Monoclinic BaSr2Co3O6 from first principles

BaSr2Co3O6 was modelled from BaCoO2 (P3121) by replacing 66.7% of the Ba by Sr in an ordered pattern.

How was it computed?
LDA: plane-wave DFT (our DFT code), gave the structure
PET-OMat-S: machine-learned potential, relaxed for itself

Computing times, on virtual CPUs of a shared Intel Xeon (Granite Rapids) server
Method | k-points | One run
LDA (our DFT code) | 6×6×5 | 2.6 min on 2 CPUs
PET-OMat-S | n/a | under 1 s on 1 CPU
One run is the wall time to compute the 12-atom cell from scratch, at fixed geometry with those k-points, plus any analysis of its bands, orbitals and charges, which differs between methods.

The density of states is a broadened average over interpolated bands, and can be 20% or more from the value at the Fermi level itself. LDA often misses the gap of magnetic compounds like this one. Bulk BaSr2Co3O6 was computed with parallel spins. At its relaxed geometry under LDA, the lower of two antiparallel starts ends within 15 meV per magnetic atom, so the true order is left open.

Where are the atoms?
The crystal is monoclinic (C2). Its primitive cell in POSCAR format:
BaSr2Co3O6
1.0
5.5129 0.0194 0.0341
-2.7396 4.7452 0
0.0395 0.0228 6.4883
O Co Sr Ba
6 3 2 1
Direct
0.12 0.4201 0.8568
0.5248 0.669 0.2062
0.3175 0.8911 0.5435
0.6825 0.5736 0.7898
0.88 0.3001 0.4765
0.4752 0.1442 0.1272
0.6186 0.0018 0.333
0 0.609 0.6667
0.3814 0.3833 0.0004
0.6542 0.0017 0.8261
0.3458 0.3475 0.5073
0 0.6585 0.1667

What is known of its stability?
At 0 K, PET-OMat-S finds no imaginary vibration at the zone centre.

What does the calculation predict?
Property | LDA | PET-OMat-S
Formation energy (eV/atom) | −1.930 | n/a
Spin moment per atom (μB) | 0.74 | n/a
Volume per atom (Å³) | 14.17 | 16.31
Bulk modulus (GPa) | n/a | 86
Density of states within 0.4 eV of E_F (states/eV per atom) | 0.66 | n/a

It has no band gap in LDA, and the states at the Fermi level are mainly Co d. In VASP, LDA gives a density of states within 0.4 eV of E_F of 0.74 states/eV per atom.